Relaxed structures: Y2CN2O2

In Y2CN2O2, one C atom in 6 was replaced by B, Al or Si. All runs used one cell of 42 atoms, in which the atoms and the lattice relaxed.

Y2CN2O2 (P63/mmc), relaxed in r2SCAN (our DFT code):
{"group": "P6_3/mmc", "cell": {"a": 3.707, "c": 16.367}, "sites": [["C", "2b", 0, 0, 0.25], ["N", "4e", 0, 0, 0.175], ["O", "4f", "1/3", "2/3", 0.0516], ["Y", "4f", "1/3", "2/3", 0.5887]]}

Y2CN2O2 (P63/mmc), relaxed in PBEsol (our DFT code):
{"group": "P6_3/mmc", "cell": {"a": 3.687, "c": 16.255}, "sites": [["C", "2b", 0, 0, 0.25], ["N", "4e", 0, 0, 0.1742], ["O", "4f", "1/3", "2/3", 0.5515], ["Y", "4f", "1/3", "2/3", 0.0885]]}

Y2CN2O2 (P63/mmc), relaxed in SG4 (VASP):
{"group": "P6_3/mmc", "cell": {"a": 3.686, "c": 16.249}, "sites": [["C", "2b", 0, 0, 0.25], ["N", "4e", 0, 0, 0.1742], ["O", "4f", "1/3", "2/3", 0.0515], ["Y", "4f", "1/3", "2/3", 0.5884]]}

Y2CN2O2 (P63/mmc), relaxed in r2SCAN+rVV10 (our DFT code):
{"group": "P6_3/mmc", "cell": {"a": 3.694, "c": 16.342}, "sites": [["C", "2b", 0, 0, 0.25], ["N", "4e", 0, 0, 0.1749], ["O", "4f", "1/3", "2/3", 0.5516], ["Y", "4f", "1/3", "2/3", 0.0888]]}

Y2CN2O2 (P63/mmc), relaxed in PBE0 (our DFT code):
{"group": "P6_3/mmc", "cell": {"a": 3.705, "c": 16.321}, "sites": [["C", "2b", 0, 0, 0.25], ["N", "4e", 0, 0, 0.1751], ["O", "4f", "1/3", "2/3", 0.0517], ["Y", "4f", "1/3", "2/3", 0.5885]]}

B substituting for C in Y2CN2O2 (P63/mmc), 1 in 6, spin-polarized, relaxed in r2SCAN (our DFT code):
{"group": "P-62m", "cell": {"a": 6.419, "c": 16.43}, "sites": [["B", "1b", 0, 0, 0.5], ["C", "1a", 0, 0, 0], ["C", "2c", "1/3", "2/3", 0], ["C", "2d", "1/3", "2/3", 0.5], ["N", "2e", 0, 0, 0.0747], ["N", "2e", 0, 0, 0.4191], ["N", "4h", "1/3", "2/3", 0.0747], ["N", "4h", "1/3", "2/3", 0.4253], ["O", "6i", 0, 0.3318, 0.1976], ["O", "6i", 0, 0.6637, 0.3005], ["Y", "6i", 0, 0.3302, 0.3378], ["Y", "6i", 0, 0.666, 0.1609]]}

B substituting for C in Y2CN2O2 (P63/mmc), 1 in 6, spin-polarized, relaxed in PBEsol (our DFT code):
{"group": "P-62m", "cell": {"a": 6.383, "c": 16.313}, "sites": [["B", "1b", 0, 0, 0.5], ["C", "1a", 0, 0, 0], ["C", "2c", "1/3", "2/3", 0], ["C", "2d", "1/3", "2/3", 0.5], ["N", "2e", 0, 0, 0.0756], ["N", "2e", 0, 0, 0.4181], ["N", "4h", "1/3", "2/3", 0.0756], ["N", "4h", "1/3", "2/3", 0.4244], ["O", "6i", 0, 0.3317, 0.1978], ["O", "6i", 0, 0.6634, 0.3004], ["Y", "6i", 0, 0.3294, 0.3379], ["Y", "6i", 0, 0.6659, 0.1612]]}

B substituting for C in Y2CN2O2 (P63/mmc), 1 in 6, spin-polarized, relaxed in r2SCAN+rVV10 (our DFT code):
{"group": "P-62m", "cell": {"a": 6.398, "c": 16.403}, "sites": [["B", "1b", 0, 0, 0.5], ["C", "1a", 0, 0, 0], ["C", "2c", "1/3", "2/3", 0], ["C", "2d", "1/3", "2/3", 0.5], ["N", "2e", 0, 0, 0.0748], ["N", "2e", 0, 0, 0.419], ["N", "4h", "1/3", "2/3", 0.0748], ["N", "4h", "1/3", "2/3", 0.4252], ["O", "6i", 0, 0.3319, 0.1977], ["O", "6i", 0, 0.6637, 0.3005], ["Y", "6i", 0, 0.3303, 0.338], ["Y", "6i", 0, 0.6661, 0.1608]]}

Al substituting for C in Y2CN2O2 (P63/mmc), 1 in 6, spin-polarized, relaxed in r2SCAN (our DFT code):
{"group": "P-62m", "cell": {"a": 6.424, "c": 16.783}, "sites": [["Al", "1b", 0, 0, 0.5], ["C", "1a", 0, 0, 0], ["C", "2c", "1/3", "2/3", 0], ["C", "2d", "1/3", "2/3", 0.5], ["N", "2e", 0, 0, 0.0731], ["N", "2e", 0, 0, 0.399], ["N", "4h", "1/3", "2/3", 0.0731], ["N", "4h", "1/3", "2/3", 0.4265], ["O", "6i", 0, 0.3288, 0.1933], ["O", "6i", 0, 0.6574, 0.2943], ["Y", "6i", 0, 0.3247, 0.3309], ["Y", "6i", 0, 0.6648, 0.1578]]}

Al substituting for C in Y2CN2O2 (P63/mmc), 1 in 6, spin-polarized, relaxed in PBEsol (our DFT code) (doubtful):
{"group": "P-62m", "cell": {"a": 6.386, "c": 16.666}, "sites": [["Al", "1b", 0, 0, 0.5], ["C", "1a", 0, 0, 0], ["C", "2c", "1/3", "2/3", 0], ["C", "2d", "1/3", "2/3", 0.5], ["N", "2e", 0, 0, 0.074], ["N", "2e", 0, 0, 0.3979], ["N", "4h", "1/3", "2/3", 0.074], ["N", "4h", "1/3", "2/3", 0.4257], ["O", "6i", 0, 0.3291, 0.1935], ["O", "6i", 0, 0.6578, 0.2942], ["Y", "6i", 0, 0.3249, 0.3311], ["Y", "6i", 0, 0.6648, 0.1582]]}

Al substituting for C in Y2CN2O2 (P63/mmc), 1 in 6, spin-polarized, relaxed in r2SCAN+rVV10 (our DFT code):
{"group": "P-62m", "cell": {"a": 6.402, "c": 16.751}, "sites": [["Al", "1b", 0, 0, 0.5], ["C", "1a", 0, 0, 0], ["C", "2c", "1/3", "2/3", 0], ["C", "2d", "1/3", "2/3", 0.5], ["N", "2e", 0, 0, 0.0733], ["N", "2e", 0, 0, 0.3989], ["N", "4h", "1/3", "2/3", 0.0733], ["N", "4h", "1/3", "2/3", 0.4264], ["O", "6i", 0, 0.329, 0.1934], ["O", "6i", 0, 0.6575, 0.2943], ["Y", "6i", 0, 0.3251, 0.3312], ["Y", "6i", 0, 0.6649, 0.1578]]}

Si substituting for C in Y2CN2O2 (P63/mmc), 1 in 6, relaxed in r2SCAN (our DFT code):
{"group": "P-62m", "cell": {"a": 6.425, "c": 16.643}, "sites": [["C", "1a", 0, 0, 0], ["C", "2c", "1/3", "2/3", 0], ["C", "2d", "1/3", "2/3", 0.5], ["N", "2e", 0, 0, 0.0737], ["N", "2e", 0, 0, 0.4056], ["N", "4h", "1/3", "2/3", 0.0737], ["N", "4h", "1/3", "2/3", 0.4259], ["O", "6i", 0, 0.3318, 0.195], ["O", "6i", 0, 0.6629, 0.2966], ["Si", "1b", 0, 0, 0.5], ["Y", "6i", 0, 0.3322, 0.333], ["Y", "6i", 0, 0.6662, 0.1586]]}

Si substituting for C in Y2CN2O2 (P63/mmc), 1 in 6, relaxed in PBEsol (our DFT code):
{"group": "P-62m", "cell": {"a": 6.387, "c": 16.532}, "sites": [["C", "1a", 0, 0, 0], ["C", "2c", "1/3", "2/3", 0], ["C", "2d", "1/3", "2/3", 0.5], ["N", "2e", 0, 0, 0.0746], ["N", "2e", 0, 0, 0.4044], ["N", "4h", "1/3", "2/3", 0.0746], ["N", "4h", "1/3", "2/3", 0.425], ["O", "6i", 0, 0.3321, 0.1951], ["O", "6i", 0, 0.6634, 0.2965], ["Si", "1b", 0, 0, 0.5], ["Y", "6i", 0, 0.3325, 0.3328], ["Y", "6i", 0, 0.6662, 0.1588]]}

Si substituting for C in Y2CN2O2 (P63/mmc), 1 in 6, relaxed in SG4 (VASP):
{"group": "P-62m", "cell": {"a": 6.387, "c": 16.524}, "sites": [["C", "1a", 0, 0, 0], ["C", "2c", "1/3", "2/3", 0], ["C", "2d", "1/3", "2/3", 0.5], ["N", "2e", 0, 0, 0.0745], ["N", "2e", 0, 0, 0.4043], ["N", "4h", "1/3", "2/3", 0.0745], ["N", "4h", "1/3", "2/3", 0.4251], ["O", "6i", 0, 0.3321, 0.1952], ["O", "6i", 0, 0.6635, 0.2965], ["Si", "1b", 0, 0, 0.5], ["Y", "6i", 0, 0.3325, 0.3329], ["Y", "6i", 0, 0.6662, 0.1589]]}

Si substituting for C in Y2CN2O2 (P63/mmc), 1 in 6, relaxed in r2SCAN+rVV10 (our DFT code):
{"group": "P-62m", "cell": {"a": 6.403, "c": 16.616}, "sites": [["C", "1a", 0, 0, 0], ["C", "2c", "1/3", "2/3", 0], ["C", "2d", "1/3", "2/3", 0.5], ["N", "2e", 0, 0, 0.0739], ["N", "2e", 0, 0, 0.4054], ["N", "4h", "1/3", "2/3", 0.0739], ["N", "4h", "1/3", "2/3", 0.4257], ["O", "6i", 0, 0.3319, 0.1951], ["O", "6i", 0, 0.6631, 0.2966], ["Si", "1b", 0, 0, 0.5], ["Y", "6i", 0, 0.3324, 0.3331], ["Y", "6i", 0, 0.6662, 0.1585]]}

Si substituting for C in Y2CN2O2 (P63/mmc), 1 in 6, relaxed in PBE0 (our DFT code):
{"group": "P-62m", "cell": {"a": 6.418, "c": 16.607}, "sites": [["C", "1a", 0, 0, 0], ["C", "2c", "1/3", "2/3", 0], ["C", "2d", "1/3", "2/3", 0.5], ["N", "2e", 0, 0, 0.0736], ["N", "2e", 0, 0, 0.4057], ["N", "4h", "1/3", "2/3", 0.0736], ["N", "4h", "1/3", "2/3", 0.426], ["O", "6i", 0, 0.3317, 0.1948], ["O", "6i", 0, 0.6626, 0.2966], ["Si", "1b", 0, 0, 0.5], ["Y", "6i", 0, 0.3318, 0.3326], ["Y", "6i", 0, 0.6661, 0.1587]]}

Si substituting for C in Y2CN2O2 (P63/mmc), 1 in 6, relaxed in HSE06 (our DFT code):
{"group": "P-62m", "cell": {"a": 6.419, "c": 16.605}, "sites": [["C", "1a", 0, 0, 0], ["C", "2c", "1/3", "2/3", 0], ["C", "2d", "1/3", "2/3", 0.5], ["N", "2e", 0, 0, 0.0736], ["N", "2e", 0, 0, 0.4057], ["N", "4h", "1/3", "2/3", 0.0736], ["N", "4h", "1/3", "2/3", 0.426], ["O", "6i", 0, 0.3317, 0.1948], ["O", "6i", 0, 0.6626, 0.2966], ["Si", "1b", 0, 0, 0.5], ["Y", "6i", 0, 0.3318, 0.3326], ["Y", "6i", 0, 0.6661, 0.1588]]}
